Relaxed structures: MgCdS2

Films of MgCdS2 with (010) faces were cut to different thicknesses. Each has the bulk's composition, and bare surfaces. Indices refer to the conventional cell of the ordered crystal (Pna21). On the hexagonal axes of the simpler crystal in which Mg and Cd aren't told apart, (010) is of the type {11-20}. The in-plane lattice was held at the bulk's, and all atoms relaxed.

MgCdS2 (Pna21), relaxed in HSE06 (VASP):
{"group": "Pna2_1", "cell": {"a": 7.09, "b": 8.181, "c": 6.63}, "sites": [["Cd", "4a", 0.0854, 0.6245, 0.0001], ["Mg", "4a", 0.0821, 0.1254, 0.9998], ["S", "4a", 0.0764, 0.1182, 0.3694], ["S", "4a", 0.0895, 0.6318, 0.3859]]}

MgCdS2 (Pna21), relaxed in PBEsol (VASP):
{"group": "Pna2_1", "cell": {"a": 7.053, "b": 8.128, "c": 6.592}, "sites": [["Cd", "4a", 0.0853, 0.6247, 0.0004], ["Mg", "4a", 0.083, 0.1252, 0.9996], ["S", "4a", 0.0777, 0.1194, 0.3707], ["S", "4a", 0.088, 0.6307, 0.3845]]}

MgCdS2 (Pna21), relaxed in r2SCAN (VASP):
{"group": "Pna2_1", "cell": {"a": 7.081, "b": 8.17, "c": 6.624}, "sites": [["Cd", "4a", 0.0854, 0.6246, 0.0002], ["Mg", "4a", 0.0822, 0.1253, 0.9998], ["S", "4a", 0.0762, 0.1179, 0.3691], ["S", "4a", 0.0896, 0.6321, 0.3861]]}

The (010) surface of MgCdS2 (Pna21), 4.1 Å film, relaxed in HSE06 (VASP):
8
Lattice="6.6298 0 0 0 7.0901 0 0 0 15.1244" pbc="T T F"
S 0.893 0.567 6.353
S 4.303 3.086 6.471
Mg 6.511 2.559 7.138
Cd 3.176 1.01 7.177
Cd 6.491 6.08 7.948
Mg 3.196 4.531 7.987
S 0.988 4.004 8.653
S 4.208 6.524 8.772

The (010) surface of MgCdS2 (Pna21), 4.1 Å film, relaxed in PBEsol (VASP):
8
Lattice="6.5915 0 0 0 7.053 0 0 0 15.1244" pbc="T T F"
S 0.904 0.546 6.346
S 4.269 3.069 6.439
Cd 3.161 1.016 7.195
Mg 6.463 2.527 7.164
Cd 6.457 6.037 7.929
Mg 3.168 4.526 7.96
S 0.973 3.984 8.685
S 4.2 6.507 8.779

The (010) surface of MgCdS2 (Pna21), 4.1 Å film, relaxed in r2SCAN (VASP):
8
Lattice="6.6242 0 0 0 7.0818 0 0 0 15.1244" pbc="T T F"
S 0.894 0.555 6.342
S 4.302 3.095 6.469
Mg 6.504 2.545 7.138
Cd 3.171 1.02 7.182
Cd 6.483 6.062 7.943
Mg 3.192 4.537 7.987
S 0.99 3.987 8.655
S 4.206 6.527 8.783

The (010) surface of MgCdS2 (Pna21), 8.1 Å film, relaxed in HSE06 (VASP):
16
Lattice="6.6298 0 0 0 7.0901 0 0 0 19.1886" pbc="T T F"
S 0.787 0.533 6.353
S 4.21 3.104 6.441
Mg 6.461 2.619 6.945
Cd 3.123 0.97 6.975
Cd 0.077 6.446 8.445
Mg 3.407 4.157 8.455
S 0.933 4.034 8.556
S 4.137 6.496 8.684
S 4.137 2.951 10.504
S 0.933 0.489 10.632
Mg 3.407 0.612 10.734
Cd 0.077 2.901 10.744
Cd 3.123 4.515 12.214
Mg 6.461 6.164 12.243
S 4.21 6.649 12.748
S 0.787 4.078 12.835

The (010) surface of MgCdS2 (Pna21), 8.1 Å film, relaxed in PBEsol (VASP):
16
Lattice="6.5915 0 0 0 7.053 0 0 0 19.1886" pbc="T T F"
S 0.793 0.5 6.361
S 4.172 3.091 6.425
Cd 3.09 0.99 7.031
Mg 6.409 2.575 6.991
Mg 3.396 4.144 8.449
Cd 0.085 6.416 8.453
S 0.926 4.021 8.576
S 4.13 6.476 8.693
S 4.13 2.949 10.496
S 0.926 0.494 10.612
Mg 3.396 0.618 10.739
Cd 0.085 2.889 10.735
Cd 3.09 4.516 12.158
Mg 6.409 6.101 12.198
S 0.793 4.027 12.828
S 4.172 6.617 12.763

The (010) surface of MgCdS2 (Pna21), 8.1 Å film, relaxed in r2SCAN (VASP):
16
Lattice="6.6242 0 0 0 7.0818 0 0 0 19.1886" pbc="T T F"
S 0.786 0.524 6.353
S 4.204 3.106 6.434
Mg 6.454 2.613 6.94
Cd 3.116 0.976 6.997
Mg 3.404 4.156 8.448
S 0.936 4.026 8.549
Cd 0.08 6.44 8.453
S 4.135 6.487 8.698
S 4.135 2.946 10.491
S 0.936 0.485 10.64
Mg 3.404 0.615 10.74
Cd 0.08 2.899 10.736
Cd 3.116 4.517 12.192
Mg 6.454 6.154 12.249
S 0.786 4.065 12.836
S 4.204 6.647 12.755

The (010) surface of MgCdS2 (Pna21), 12.2 Å film, relaxed in HSE06 (VASP):
24
Lattice="6.6298 0 0 0 7.0901 0 0 0 23.2529" pbc="T T F"
S 0.752 0.537 6.34
S 4.179 3.117 6.445
Cd 3.091 0.976 6.935
Mg 6.435 2.629 6.916
S 0.912 4.055 8.517
Mg 3.384 4.157 8.475
Cd 0.053 6.466 8.454
S 4.116 6.492 8.63
S 4.123 2.925 10.502
S 0.914 0.523 10.613
Mg 3.371 0.586 10.648
Cd 0.057 2.93 10.662
Cd 3.372 4.16 12.591
Mg 0.056 6.504 12.605
S 4.228 6.567 12.64
S 0.808 4.165 12.751
S 0.801 0.598 14.623
S 4.227 3.035 14.735
Cd 3.368 0.624 14.799
Mg 0.069 2.933 14.778
Mg 3.12 4.461 16.337
Cd 6.406 6.114 16.318
S 0.864 3.973 16.808
S 4.067 6.553 16.913

The (010) surface of MgCdS2 (Pna21), 12.2 Å film, relaxed in PBEsol (VASP):
24
Lattice="6.5915 0 0 0 7.053 0 0 0 23.2529" pbc="T T F"
S 0.754 0.507 6.359
S 4.139 3.11 6.445
Cd 3.056 1 6.999
Mg 6.382 2.587 6.975
Mg 3.369 4.145 8.487
Cd 0.058 6.437 8.473
S 0.903 4.044 8.551
S 4.107 6.474 8.643
S 4.113 2.923 10.511
S 0.906 0.53 10.605
Mg 3.36 0.592 10.661
Cd 0.061 2.917 10.671
Cd 3.357 4.136 12.582
Mg 0.064 6.461 12.592
S 4.202 6.523 12.648
S 0.817 4.13 12.742
S 0.811 0.579 14.61
S 4.198 3.009 14.702
Cd 3.354 0.616 14.78
Mg 0.074 2.908 14.766
Mg 3.086 4.466 16.278
Cd 6.351 6.053 16.254
S 0.844 3.943 16.808
S 4.05 6.546 16.894

The (010) surface of MgCdS2 (Pna21), 12.2 Å film, relaxed in r2SCAN (VASP):
24
Lattice="6.6242 0 0 0 7.0818 0 0 0 23.2529" pbc="T T F"
S 0.748 0.532 6.336
S 4.172 3.121 6.446
Mg 6.427 2.625 6.916
Cd 3.081 0.984 6.955
S 0.915 4.049 8.516
Mg 3.381 4.156 8.477
Cd 0.056 6.462 8.458
S 4.114 6.485 8.64
S 4.119 2.922 10.499
S 0.919 0.522 10.614
Mg 3.372 0.588 10.652
Cd 0.06 2.929 10.663
Cd 3.372 4.153 12.59
Mg 0.059 6.494 12.601
S 4.231 6.56 12.638
S 0.807 4.16 12.754
S 0.802 0.597 14.613
S 4.227 3.033 14.737
Cd 3.368 0.62 14.795
Mg 0.069 2.926 14.776
Mg 3.115 4.456 16.337
Cd 6.393 6.098 16.298
S 0.86 3.96 16.807
S 4.06 6.55 16.917
